Relaxed structures: SrCaCu2P2

One point defect at a time was put into SrCaCu2P2: Ca vacancy; Cu vacancy; Ca-on-Cu antisite. The perfect cell has 24 atoms. Its lattice was held, and the atoms relaxed.

A neutral Ca vacancy in SrCaCu2P2 (P-3m1), 24-atom cell, relaxed in r2SCAN:
{"group": "P-3m1", "cell": {"a": 8.117, "c": 8.191}, "sites": [["Ca", "3f", 0, 0.5, 0.5], ["Cu", "2d", "1/3", "2/3", 0.7416], ["Cu", "6i", 0.1625, 0.3251, 0.2725], ["P", "2d", "1/3", "2/3", 0.2678], ["P", "6i", 0.168, 0.336, 0.742], ["Sr", "1a", 0, 0, 0], ["Sr", "3e", 0, 0.5, 0]]}

A neutral Ca vacancy in SrCaCu2P2 (P-3m1), 24-atom cell, relaxed in PBEsol:
{"group": "P-3m1", "cell": {"a": 8.042, "c": 8.106}, "sites": [["Ca", "3f", 0, 0.5, 0.5], ["Cu", "2d", "1/3", "2/3", 0.7411], ["Cu", "6i", 0.163, 0.326, 0.2725], ["P", "2d", "1/3", "2/3", 0.2676], ["P", "6i", 0.1677, 0.3353, 0.7414], ["Sr", "1a", 0, 0, 0], ["Sr", "3e", 0, 0.5, 0]]}

A neutral Ca vacancy in SrCaCu2P2 (P-3m1), 24-atom cell, relaxed in r2SCAN+rVV10:
{"group": "P-3m1", "cell": {"a": 8.093, "c": 8.139}, "sites": [["Ca", "3f", 0, 0.5, 0.5], ["Cu", "2d", "1/3", "2/3", 0.741], ["Cu", "6i", 0.1625, 0.3251, 0.2733], ["P", "2d", "1/3", "2/3", 0.2675], ["P", "6i", 0.1679, 0.3357, 0.7413], ["Sr", "1a", 0, 0, 0], ["Sr", "3e", 0, 0.5, 0]]}

A neutral Cu vacancy in SrCaCu2P2 (P-3m1), 24-atom cell, relaxed in r2SCAN:
{"group": "P3m1", "cell": {"a": 8.117, "c": 8.191}, "sites": [["Ca", "1b", "1/3", "2/3", 0.4977], ["Ca", "3d", 0.3227, 0.1613, 0.4913], ["Cu", "1c", "2/3", "1/3", 0.7341], ["Cu", "3d", 0.0018, 0.5009, 0.2648], ["Cu", "3d", 0.1668, 0.3337, 0.7357], ["P", "1a", 0, 0, 0.7392], ["P", "1c", "2/3", "1/3", 0.2621], ["P", "3d", 0.17, 0.3399, 0.2622], ["P", "3d", 0.5009, 0.0017, 0.7385], ["Sr", "1b", "1/3", "2/3", 0.0014], ["Sr", "3d", 0.3271, 0.1636, 0.0079]]}

A neutral Cu vacancy in SrCaCu2P2 (P-3m1), 24-atom cell, relaxed in PBEsol:
{"group": "P3m1", "cell": {"a": 8.042, "c": 8.106}, "sites": [["Ca", "1b", "1/3", "2/3", 0.4978], ["Ca", "3d", 0.3229, 0.1614, 0.4917], ["Cu", "1c", "2/3", "1/3", 0.7339], ["Cu", "3d", 0.0015, 0.5008, 0.2649], ["Cu", "3d", 0.1668, 0.3336, 0.7356], ["P", "1a", 0, 0, 0.7396], ["P", "1c", "2/3", "1/3", 0.2622], ["P", "3d", 0.1692, 0.3385, 0.2622], ["P", "3d", 0.5009, 0.0017, 0.7383], ["Sr", "1b", "1/3", "2/3", 0.0014], ["Sr", "3d", 0.3272, 0.1636, 0.0077]]}

A neutral Cu vacancy in SrCaCu2P2 (P-3m1), 24-atom cell, relaxed in r2SCAN+rVV10:
{"group": "P3m1", "cell": {"a": 8.093, "c": 8.139}, "sites": [["Ca", "1b", "1/3", "2/3", 0.498], ["Ca", "3d", 0.3226, 0.1613, 0.4916], ["Cu", "1c", "2/3", "1/3", 0.7339], ["Cu", "3d", 0.0017, 0.5008, 0.265], ["Cu", "3d", 0.1668, 0.3337, 0.7355], ["P", "1a", 0, 0, 0.7393], ["P", "1c", "2/3", "1/3", 0.2624], ["P", "3d", 0.1697, 0.3394, 0.2623], ["P", "3d", 0.5009, 0.0018, 0.7383], ["Sr", "1b", "1/3", "2/3", 0.0013], ["Sr", "3d", 0.3271, 0.1635, 0.0076]]}

A neutral Ca-on-Cu antisite in SrCaCu2P2 (P-3m1), 24-atom cell, relaxed in r2SCAN:
{"group": "P3m1", "cell": {"a": 8.117, "c": 8.191}, "sites": [["Ca", "1a", 0, 0, 0.3591], ["Ca", "1b", "1/3", "2/3", 0.4915], ["Ca", "3d", 0.3735, 0.1867, 0.5106], ["Cu", "1c", "2/3", "1/3", 0.7542], ["Cu", "3d", 0.1656, 0.3312, 0.7247], ["Cu", "3d", 0.5011, 0.0021, 0.2553], ["P", "1a", 0, 0, 0.7152], ["P", "1c", "2/3", "1/3", 0.2545], ["P", "3d", 0.0013, 0.5006, 0.7396], ["P", "3d", 0.1752, 0.3503, 0.2495], ["Sr", "1b", "1/3", "2/3", 0.99], ["Sr", "3d", 0.3282, 0.1641, 0.9988]]}

A neutral Ca-on-Cu antisite in SrCaCu2P2 (P-3m1), 24-atom cell, relaxed in PBEsol:
{"group": "P3m1", "cell": {"a": 8.042, "c": 8.106}, "sites": [["Ca", "1a", 0, 0, 0.3602], ["Ca", "1b", "1/3", "2/3", 0.4919], ["Ca", "3d", 0.3735, 0.1868, 0.5103], ["Cu", "1c", "2/3", "1/3", 0.7554], ["Cu", "3d", 0.1656, 0.3312, 0.724], ["Cu", "3d", 0.5011, 0.0023, 0.2548], ["P", "1a", 0, 0, 0.716], ["P", "1c", "2/3", "1/3", 0.2527], ["P", "3d", 0.0014, 0.5007, 0.7406], ["P", "3d", 0.1751, 0.3503, 0.2495], ["Sr", "1b", "1/3", "2/3", 0.9894], ["Sr", "3d", 0.3272, 0.1636, 0.999]]}

A neutral Ca-on-Cu antisite in SrCaCu2P2 (P-3m1), 24-atom cell, relaxed in r2SCAN+rVV10:
{"group": "P3m1", "cell": {"a": 8.093, "c": 8.139}, "sites": [["Ca", "1a", 0, 0, 0.361], ["Ca", "1b", "1/3", "2/3", 0.492], ["Ca", "3d", 0.3732, 0.1866, 0.5098], ["Cu", "1c", "2/3", "1/3", 0.7545], ["Cu", "3d", 0.1656, 0.3312, 0.7243], ["Cu", "3d", 0.5011, 0.0021, 0.2551], ["P", "1a", 0, 0, 0.7169], ["P", "1c", "2/3", "1/3", 0.2535], ["P", "3d", 0.0013, 0.5007, 0.7396], ["P", "3d", 0.175, 0.35, 0.2499], ["Sr", "1b", "1/3", "2/3", 0.9898], ["Sr", "3d", 0.3275, 0.1638, 0.9987]]}
